Relaxed structures: Ta4W3Ir

In Ta4W3Ir, one Ta atom in 16 (next to 2 Ir and 6 W) was replaced by Ti, Zr or Nb. All runs used one cell of 32 atoms, in which the atoms and the lattice relaxed.

Ti substituting for Ta (next to 2 Ir and 6 W) in Ta4W3Ir (Pmmm), 1 in 16, relaxed in r2SCAN:
{"group": "Fmm2", "cell": {"a": 9.073, "b": 12.924, "c": 18.068}, "sites": [["Ir", "8c", 0, 0.1232, 0.9995], ["Ir", "8c", 0, 0.1242, 0.5002], ["Ta", "4a", 0, 0, 0.1252], ["Ta", "4a", 0, 0, 0.375], ["Ta", "4a", 0, 0, 0.6255], ["Ta", "8b", 0.25, 0.25, 0.2501], ["Ta", "8b", 0.25, 0.25, 0.4994], ["Ta", "8c", 0, 0.2493, 0.8751], ["Ta", "8c", 0, 0.2497, 0.1246], ["Ta", "8d", 0.2491, 0, 0.7505], ["Ta", "8d", 0.2491, 0, 0.9996], ["Ti", "4a", 0, 0, 0.8755], ["W", "8c", 0, 0.125, 0.7503], ["W", "8c", 0, 0.125, 0.2501], ["W", "16e", 0.2498, 0.1248, 0.877], ["W", "16e", 0.2499, 0.125, 0.623]]}

Ti substituting for Ta (next to 2 Ir and 6 W) in Ta4W3Ir (Pmmm), 1 in 16, relaxed in PBEsol:
{"group": "Fmm2", "cell": {"a": 9.025, "b": 12.851, "c": 17.967}, "sites": [["Ir", "8c", 0, 0.1229, 0.9994], ["Ir", "8c", 0, 0.1244, 0.5002], ["Ta", "4a", 0, 0, 0.1252], ["Ta", "4a", 0, 0, 0.375], ["Ta", "4a", 0, 0, 0.6255], ["Ta", "8b", 0.25, 0.25, 0.2502], ["Ta", "8b", 0.25, 0.25, 0.4994], ["Ta", "8c", 0, 0.2493, 0.8752], ["Ta", "8c", 0, 0.2497, 0.1246], ["Ta", "8d", 0.2492, 0, 0.7505], ["Ta", "8d", 0.2493, 0, 0.9996], ["Ti", "4a", 0, 0, 0.8754], ["W", "8c", 0, 0.1249, 0.7505], ["W", "8c", 0, 0.125, 0.2501], ["W", "16e", 0.2496, 0.1247, 0.8769], ["W", "16e", 0.2499, 0.125, 0.623]]}

Ti substituting for Ta (next to 2 Ir and 6 W) in Ta4W3Ir (Pmmm), 1 in 16, relaxed in HSE06:
{"group": "Fmm2", "cell": {"a": 9.063, "b": 12.887, "c": 18.072}, "sites": [["Ir", "8c", 0, 0.123, 0.9995], ["Ir", "8c", 0, 0.1241, 0.5002], ["Ta", "4a", 0, 0, 0.1254], ["Ta", "4a", 0, 0, 0.3748], ["Ta", "4a", 0, 0, 0.6257], ["Ta", "8b", 0.25, 0.25, 0.2501], ["Ta", "8b", 0.25, 0.25, 0.4993], ["Ta", "8c", 0, 0.2493, 0.8749], ["Ta", "8c", 0, 0.2497, 0.1247], ["Ta", "8d", 0.2491, 0, 0.7505], ["Ta", "8d", 0.2491, 0, 0.9996], ["Ti", "4a", 0, 0, 0.8755], ["W", "8c", 0, 0.125, 0.7504], ["W", "8c", 0, 0.1251, 0.2501], ["W", "16e", 0.2497, 0.1247, 0.8771], ["W", "16e", 0.2499, 0.125, 0.6229]]}

Zr substituting for Ta (next to 2 Ir and 6 W) in Ta4W3Ir (Pmmm), 1 in 16, relaxed in r2SCAN:
{"group": "Fmm2", "cell": {"a": 9.103, "b": 12.97, "c": 18.117}, "sites": [["Ir", "8c", 0, 0.1244, 0.5006], ["Ir", "8c", 0, 0.1283, 0.0013], ["Ta", "4a", 0, 0, 0.1245], ["Ta", "4a", 0, 0, 0.3748], ["Ta", "4a", 0, 0, 0.6254], ["Ta", "8b", 0.25, 0.25, 0.2497], ["Ta", "8b", 0.25, 0.25, 0.4998], ["Ta", "8c", 0, 0.2491, 0.3745], ["Ta", "8c", 0, 0.2497, 0.6251], ["Ta", "8d", 0.2491, 0, 0.5006], ["Ta", "8d", 0.2498, 0, 0.2496], ["W", "8c", 0, 0.1247, 0.2495], ["W", "8c", 0, 0.1264, 0.7488], ["W", "16e", 0.2471, 0.1261, 0.377], ["W", "16e", 0.2498, 0.1251, 0.1229], ["Zr", "4a", 0, 0, 0.8772]]}

Zr substituting for Ta (next to 2 Ir and 6 W) in Ta4W3Ir (Pmmm), 1 in 16, relaxed in PBEsol:
{"group": "Fmm2", "cell": {"a": 9.056, "b": 12.889, "c": 18.018}, "sites": [["Ir", "8c", 0, 0.1248, 0.5005], ["Ir", "8c", 0, 0.1276, 0.0012], ["Ta", "4a", 0, 0, 0.1246], ["Ta", "4a", 0, 0, 0.3749], ["Ta", "4a", 0, 0, 0.6253], ["Ta", "8b", 0.25, 0.25, 0.2497], ["Ta", "8b", 0.25, 0.25, 0.4998], ["Ta", "8c", 0, 0.2493, 0.3746], ["Ta", "8c", 0, 0.2498, 0.6251], ["Ta", "8d", 0.2491, 0, 0.5005], ["Ta", "8d", 0.2498, 0, 0.2496], ["W", "8c", 0, 0.1247, 0.2496], ["W", "8c", 0, 0.1262, 0.7488], ["W", "16e", 0.2474, 0.126, 0.3769], ["W", "16e", 0.2499, 0.1251, 0.123], ["Zr", "4a", 0, 0, 0.8769]]}

Zr substituting for Ta (next to 2 Ir and 6 W) in Ta4W3Ir (Pmmm), 1 in 16, relaxed in HSE06:
{"group": "Fmm2", "cell": {"a": 9.093, "b": 12.936, "c": 18.116}, "sites": [["Ir", "8c", 0, 0.1245, 0.5006], ["Ir", "8c", 0, 0.1279, 0.0012], ["Ta", "4a", 0, 0, 0.1247], ["Ta", "4a", 0, 0, 0.3746], ["Ta", "4a", 0, 0, 0.6257], ["Ta", "8b", 0.25, 0.25, 0.2497], ["Ta", "8b", 0.25, 0.25, 0.4997], ["Ta", "8c", 0, 0.2493, 0.3743], ["Ta", "8c", 0, 0.2498, 0.6252], ["Ta", "8d", 0.2489, 0, 0.5005], ["Ta", "8d", 0.2499, 0, 0.2497], ["W", "8c", 0, 0.1247, 0.2495], ["W", "8c", 0, 0.1263, 0.7488], ["W", "16e", 0.2471, 0.126, 0.3771], ["W", "16e", 0.2498, 0.1251, 0.1228], ["Zr", "4a", 0, 0, 0.8772]]}

Nb substituting for Ta (next to 2 Ir and 6 W) in Ta4W3Ir (Pmmm), 1 in 16, relaxed in r2SCAN:
{"group": "Fmm2", "cell": {"a": 9.08, "b": 12.938, "c": 18.106}, "sites": [["Ir", "8c", 0, 0.1246, 0.5], ["Ir", "8c", 0, 0.1258, 0.0003], ["Nb", "4a", 0, 0, 0.8746], ["Ta", "4a", 0, 0, 0.125], ["Ta", "4a", 0, 0, 0.3748], ["Ta", "4a", 0, 0, 0.6252], ["Ta", "8b", 0.25, 0.25, 0.25], ["Ta", "8b", 0.25, 0.25, 0.5], ["Ta", "8c", 0, 0.2495, 0.3749], ["Ta", "8c", 0, 0.2499, 0.6251], ["Ta", "8d", 0.2496, 0, 0.2498], ["Ta", "8d", 0.2497, 0, 0.0001], ["W", "8c", 0, 0.1249, 0.7501], ["W", "8c", 0, 0.125, 0.25], ["W", "16e", 0.2497, 0.125, 0.8771], ["W", "16e", 0.2499, 0.125, 0.6228]]}

Nb substituting for Ta (next to 2 Ir and 6 W) in Ta4W3Ir (Pmmm), 1 in 16, relaxed in PBEsol:
{"group": "Fmm2", "cell": {"a": 9.031, "b": 12.87, "c": 18.004}, "sites": [["Ir", "8c", 0, 0.1249, 0.5], ["Ir", "8c", 0, 0.1254, 0.0002], ["Nb", "4a", 0, 0, 0.8745], ["Ta", "4a", 0, 0, 0.125], ["Ta", "4a", 0, 0, 0.3749], ["Ta", "4a", 0, 0, 0.6252], ["Ta", "8b", 0.25, 0.25, 0.25], ["Ta", "8b", 0.25, 0.25, 0.5], ["Ta", "8c", 0, 0.2496, 0.375], ["Ta", "8c", 0, 0.25, 0.1251], ["Ta", "8d", 0.2496, 0, 0.2498], ["Ta", "8d", 0.2498, 0, 0.0001], ["W", "8c", 0, 0.1249, 0.7501], ["W", "8c", 0, 0.125, 0.25], ["W", "16e", 0.2497, 0.1249, 0.877], ["W", "16e", 0.2499, 0.125, 0.623]]}

Nb substituting for Ta (next to 2 Ir and 6 W) in Ta4W3Ir (Pmmm), 1 in 16, relaxed in HSE06:
{"group": "Fmm2", "cell": {"a": 9.07, "b": 12.898, "c": 18.108}, "sites": [["Ir", "8c", 0, 0.1247, 0.5], ["Ir", "8c", 0, 0.1256, 0.0002], ["Nb", "4a", 0, 0, 0.8744], ["Ta", "4a", 0, 0, 0.1251], ["Ta", "4a", 0, 0, 0.3747], ["Ta", "4a", 0, 0, 0.6253], ["Ta", "8b", 0.25, 0.25, 0.25], ["Ta", "8b", 0.25, 0.25, 0.5], ["Ta", "8c", 0, 0.2496, 0.3748], ["Ta", "8c", 0, 0.25, 0.6253], ["Ta", "8d", 0.2496, 0, 0.2498], ["Ta", "8d", 0.2497, 0, 0.0001], ["W", "8c", 0, 0.1248, 0.7502], ["W", "8c", 0, 0.125, 0.25], ["W", "16e", 0.2495, 0.1249, 0.8773], ["W", "16e", 0.2499, 0.125, 0.6227]]}
